Computed properties of Ru2PS2Br (P21)

The starting structure is that of RuSeTe (P2_13), with Se replaced by equal parts of P and Br and Te replaced by S in one ordered arrangement.

Structure relaxed by LDA in a DFT program. Relaxed separately: the machine-learned potential PET-MAD-S 1.6.

Computing times, on virtual CPUs of a shared Intel Xeon (Granite Rapids) server
Method | k-points | One run
LDA | 6×6×5 | 3.3 min on 2 CPUs
r2SCAN+SOC | 6×6×5 | 10 min on 4 CPUs
PET-MAD-S 1.6 | n/a | 1.6 s on 1 CPU
One run is the wall time to compute the 12-atom cell from scratch, at fixed geometry with those k-points, plus any analysis of its bands, orbitals and charges, which differs between methods.

The density of states is a broadened average over interpolated bands, and can be 20% or more from the value at the Fermi level itself. The orbitals' densities at the program's own Fermi level add up to more than the LDA density of states. Two such values in three are over 10% too low, and some by half. The formation energy's elemental references include the Br2 molecule, orthorhombic P and the S8 molecule. A review of the runs doubts the density of states, as the average over energy may be far from the value at the Fermi level itself, and can even change the other way.

The crystal is monoclinic (P21). Its primitive cell in fractional coordinates:
a, b, c = 5.701, 5.669, 5.751 Å; α, β, γ = 90°, 91.22°, 90°
P 0.3862 0.1179 0.6276
P 0.6138 0.6179 0.3724
S 0.607 0.8892 0.8579
S 0.8627 0.1319 0.392
S 0.1373 0.6319 0.608
S 0.393 0.3892 0.1421
Br 0.1321 0.8725 0.1213
Br 0.8679 0.3725 0.8787
Ru 0.9933 0.4844 0.2761
Ru 0.4751 0.5041 0.7432
Ru 0.5249 0.0041 0.2568
Ru 0.0067 0.9844 0.7239

Property | LDA | PET-MAD-S 1.6
Formation energy (eV/atom) | −0.606 | −0.509
Volume per atom (Å³) | 15.49 | 16.40
Bulk modulus (GPa) | n/a | 146
Density of states within 0.4 eV of E_F (states/eV per atom) | 0.20 | n/a
Highest phonon at Γ (cm⁻¹) | 464 | 453

It has no band gap in LDA, and the states at the Fermi level are mainly Ru d and S p.

At 0 K, LDA finds no imaginary vibration at the zone centre.